Relaxed structures: VFe3N

In VFe3N, a fraction x of the Fe atoms was replaced by Co. Every composition used one cell of 10 atoms with 6 of these sites, and the atoms and the lattice relaxed.

VFe2CoN (Pmmm), spin-polarized, relaxed in PBEsol (Quantum ESPRESSO) (doubtful):
{"group": "Pmmm", "cell": {"a": 3.638, "b": 3.701, "c": 3.829}, "sites": [["Co", "1g", 0, 0.5, 0.5], ["Fe", "1a", 0, 0, 0], ["Fe", "1d", 0.5, 0, 0.5], ["N", "1h", 0.5, 0.5, 0.5], ["V", "1f", 0.5, 0.5, 0]]}

VFeCo2N (Pmmm), spin-polarized, relaxed in PBEsol (Quantum ESPRESSO):
{"group": "Pmmm", "cell": {"a": 3.626, "b": 3.689, "c": 3.813}, "sites": [["Co", "1a", 0, 0, 0], ["Co", "1g", 0, 0.5, 0.5], ["Fe", "1d", 0.5, 0, 0.5], ["N", "1h", 0.5, 0.5, 0.5], ["V", "1f", 0.5, 0.5, 0]]}

VCo3N (P4/mmm), spin-polarized, relaxed in PBEsol (Quantum ESPRESSO):
{"group": "P4/mmm", "cell": {"a": 3.646, "c": 3.816}, "sites": [["Co", "1a", 0, 0, 0], ["Co", "2e", 0, 0.5, 0.5], ["N", "1d", 0.5, 0.5, 0.5], ["V", "1c", 0.5, 0.5, 0]]}
